Crystal record: Nd2Fe3Ni9As7 (P-6)

The starting structure is that of Pr2Cu9Mn3As7 (P-6), with Pr replaced by Nd, Cu replaced by Ni, and Mn replaced by Fe.

Method
VASP relaxed the atoms and the lattice in PBE, with PBE PAW potentials (Fe_pv, Ni_pv, As, Nd_3), a 520 eV cutoff, Gaussian smearing of 0.1 eV and 3×3×7 k-points along the computed cell's own vectors. The spins are collinear and spin–orbit coupling is left out, so no moment has an orbital part. An atom's moment is the part within a sphere round it, so the atoms' moments needn't add up to the cell's. In a test, such moments on V to Ni lay typically 0.2 to 0.4 μB from measured ordered moments. In a test, a search of spin orders like the one below ended with antiparallel spins for three in four known antiferromagnets, and with parallel ones for seven in eight ferromagnets.

Computing times, on virtual CPUs of a shared server
Method | k-points | Work | Runs | Total CPU time
PBE (VASP) | 3×3×7 | 1 cell of 21 atoms, relaxed | 4 | 2.5 h
A total includes any relaxation, mostly from another method's geometry, and further runs for band edges, spin states, other properties or references, whose cells and meshes can differ.

The 4f electrons of Nd are frozen in the core, as in Nd³⁺, so no computed moment includes theirs. By Hund's rules the free ion has 3.27 μB, from spin and orbit together, and a crystal's field can lower that. The PBE formation energy is against the pure elements, each relaxed by the same method, and has no fitted corrections. In a test on known compounds, such values lay typically 0.05 eV per atom from measured enthalpies, and over 0.18 in one case of ten. It doesn't show whether the crystal is stable against other compounds.

Structure
The crystal is hexagonal (P-6). Its 21-atom cell in POSCAR format:
Nd2Fe3Ni9As7
1.0
9.4146 0 0
-4.7073 8.1532 0
0 0 3.8959
Fe Ni As Nd
3 9 7 2
Direct
0.4314 0.5599 0.5
0.1285 0.5686 0.5
0.4401 0.8715 0.5
0.3913 0.291 0
0.8996 0.6087 0
0.709 0.1004 0
0.6125 0.797 0
0.1844 0.3875 0
0.203 0.8156 0
0.7594 0.7172 0.5
0.9578 0.2406 0.5
0.2828 0.0422 0.5
0.6246 0.5562 0
0.9316 0.3754 0
0.4438 0.0684 0
0.7345 0.9638 0.5
0.2293 0.2655 0.5
0.0362 0.7707 0.5
0.3333 0.6667 0
0 0 0
0.6667 0.3333 0.5

Spin moments in μB, without the 4f electrons of Nd, in the same order of atoms:
PBE: 2.30 2.30 2.30 0.00 0.00 0.00 0.04 0.04 0.04 −0.02 −0.02 −0.02 −0.01 −0.01 −0.01 −0.02 −0.02 −0.02 −0.05 0.02 −0.01

Results
Property | Method and value
Net spin moment of the 21-atom cell, without the 4f electrons of Nd | PBE gives 6.67 μB
Formation energy | PBE gives −0.498 eV/atom
Volume | PBE gives 14.24 Å³ per atom

In PBE the state given has parallel spins, and no gap or one of under 0.1 eV. Its spins started with sizes of 3 μB on Fe and 1.5 μB on Ni. The crystal was first relaxed from a start with parallel spins, and one other pattern of signs was then tried at that geometry. The first state is the one given. The other had antiparallel spins that don't cancel, with a net moment of 2.66 μB for this cell, and lay 4 meV per atom of Fe above it. So small a difference leaves the true order open. The relaxation kept the symmetry of the atoms and their starting spins. Any distortions of under 0.02 Å were then averaged out.